Trigonal In2Al3P2As3 from first principles

The starting structure is that of AlAs (F-43m), with 2/5 of the Al replaced by In and 2/5 of the As replaced by P in one ordered arrangement.

Method
Structure relaxed by PBEsol in the program Quantum ESPRESSO. Relaxed separately: the machine-learned potential PET-OMat-S.

Computing times, on virtual CPUs of a shared server
Method | k-points | One run
PBEsol (Quantum ESPRESSO) | 7×7×7 | 3.1 min on 8 CPUs
PET-OMat-S | n/a | under 1 s on 1 CPU
One run is the wall time to compute the 10-atom cell from scratch, at fixed geometry with those k-points, plus any analysis of its bands, orbitals and charges, which differs between methods.

The formation energy's elemental references include orthorhombic P.

Structure
The crystal is trigonal, R3m (No. 160, hexagonal axes), with a = 4.069 Å, c = 49.844 Å. Its sites are Al 3a (0, 0, 0.5969), 3a (0, 0, 0.2021), 3a (0, 0, 0.4015); P 3a (0, 0, 0.2497), 3a (0, 0, 0.4487); As 3a (0, 0, 0.6459), 3a (0, 0, 0.8529), 3a (0, 0, 0.0525); In 3a (0, 0, 0.9998), 3a (0, 0, 0.8002).

Stability
At 0 K, PBEsol in the program VASP finds no imaginary vibration at the zone centre.

Properties
Band gap (eV): PBEsol gives 0.87
Formation energy (eV/atom): PBEsol gives −0.351, PET-OMat-S gives −0.388
Volume per atom (Å³): PBEsol gives 23.82, PET-OMat-S gives 24.63
Bulk modulus (GPa): PET-OMat-S gives 63
Shear modulus (GPa): PET-OMat-S gives 35
Highest TO phonon at Γ (cm⁻¹): PET-OMat-S gives 431

In PBEsol the gap is direct; the valence edge is mainly As p.